Relaxed structures: Hf2TiS6

Biaxial strain was applied to a sheet of Hf2TiS6 in its plane. Positive strain is tensile. Only the atoms relaxed in the strained cells.

A sheet of Hf2TiS6, relaxed in PBEsol (GPAW):
9
Lattice="3.5308 0 0 -1.7654 9.1528 0 0 0 15.9493" pbc="T T F"
S 0 1.956 6.547
S 1.765 5.071 6.498
S 0 8.227 6.565
Ti 0 0 7.975
Hf 1.765 3.013 7.999
Hf 0 6.14 7.95
S 1.765 0.926 9.384
S 1.765 7.197 9.402
S 0 4.081 9.451

A sheet of Hf2TiS6, relaxed in PBE (CP2K):
9
Lattice="3.5686 0 0 -1.7843 9.2488 0 0 0 15.9493" pbc="T T F"
S 0 1.985 6.545
S 1.784 5.129 6.501
S 0 8.302 6.561
Ti 0 0 7.975
Hf 1.784 3.045 7.998
Hf 0 6.203 7.951
S 1.784 0.947 9.389
S 0 4.12 9.449
S 1.784 7.264 9.404

A sheet of Hf2TiS6, -1.5% biaxial strain in its plane, relaxed in PBEsol (GPAW):
9
Lattice="3.4779 0 0 -1.7389 9.0154 0 0 0 15.9493" pbc="T T F"
S 0 1.926 6.523
S 1.739 4.995 6.474
S 0 8.104 6.544
Ti 0 0 7.975
Hf 1.739 2.968 7.997
Hf 0 6.047 7.953
S 1.739 0.911 9.405
S 1.739 7.089 9.427
S 0 4.02 9.476

A sheet of Hf2TiS6, -1.5% biaxial strain in its plane, relaxed in PBE (CP2K):
9
Lattice="3.5151 0 0 -1.7575 9.1102 0 0 0 15.9493" pbc="T T F"
S 0 1.956 6.523
S 1.758 5.05 6.477
S 0 8.178 6.539
Ti 0 0 7.975
Hf 1.758 3 7.998
Hf 0 6.11 7.951
S 1.758 0.932 9.41
S 1.758 7.154 9.426
S 0 4.06 9.473

A sheet of Hf2TiS6, -0.75% biaxial strain in its plane, relaxed in PBEsol (GPAW):
9
Lattice="3.5043 0 0 -1.7522 9.0841 0 0 0 15.9493" pbc="T T F"
S 0 1.941 6.535
S 1.752 5.033 6.486
S 0 8.165 6.555
Ti 0 0 7.975
Hf 1.752 2.991 7.998
Hf 0 6.094 7.951
S 1.752 0.919 9.395
S 1.752 7.143 9.414
S 0 4.051 9.464

A sheet of Hf2TiS6, -0.75% biaxial strain in its plane, relaxed in PBE (CP2K):
9
Lattice="3.5419 0 0 -1.7709 9.1795 0 0 0 15.9493" pbc="T T F"
S 0 1.97 6.534
S 1.771 5.09 6.489
S 0 8.24 6.55
Ti 0 0 7.975
Hf 1.771 3.023 7.998
Hf 0 6.157 7.952
S 1.771 0.939 9.399
S 1.771 7.209 9.416
S 0 4.09 9.46

A sheet of Hf2TiS6, +0.75% biaxial strain in its plane, relaxed in PBEsol (GPAW):
9
Lattice="3.5573 0 0 -1.7787 9.2214 0 0 0 15.9493" pbc="T T F"
S 1.779 5.109 6.51
S 0 1.971 6.56
S 0 8.288 6.576
Hf 0 6.186 7.949
Ti 0 0 7.975
Hf 1.779 3.035 8.001
S 1.779 0.933 9.373
S 0 4.112 9.439
S 1.779 7.251 9.389

A sheet of Hf2TiS6, +0.75% biaxial strain in its plane, relaxed in PBE (CP2K):
9
Lattice="3.5954 0 0 -1.7977 9.3183 0 0 0 15.9493" pbc="T T F"
S 1.798 5.166 6.512
S 0 2.001 6.559
S 0 8.364 6.57
Hf 0 6.25 7.947
Ti 0 0 7.975
Hf 1.798 3.068 8.002
S 1.798 0.954 9.379
S 0 4.153 9.438
S 1.798 7.317 9.39

A sheet of Hf2TiS6, +1.5% biaxial strain in its plane, relaxed in PBEsol (GPAW):
9
Lattice="3.5838 0 0 -1.7919 9.29 0 0 0 15.9493" pbc="T T F"
S 1.792 5.148 6.523
S 0 1.986 6.573
S 0 8.349 6.587
Hf 0 6.232 7.948
Ti 0 0 7.975
Hf 1.792 3.058 8.002
S 1.792 0.941 9.362
S 0 4.142 9.426
S 1.792 7.304 9.377

A sheet of Hf2TiS6, +1.5% biaxial strain in its plane, relaxed in PBE (CP2K):
9
Lattice="3.6222 0 0 -1.8111 9.3876 0 0 0 15.9493" pbc="T T F"
S 1.811 5.204 6.523
S 0 2.016 6.572
S 0 8.426 6.581
Hf 0 6.297 7.945
Ti 0 0 7.975
Hf 1.811 3.09 8.004
S 1.811 0.961 9.369
S 0 4.184 9.426
S 1.811 7.371 9.378
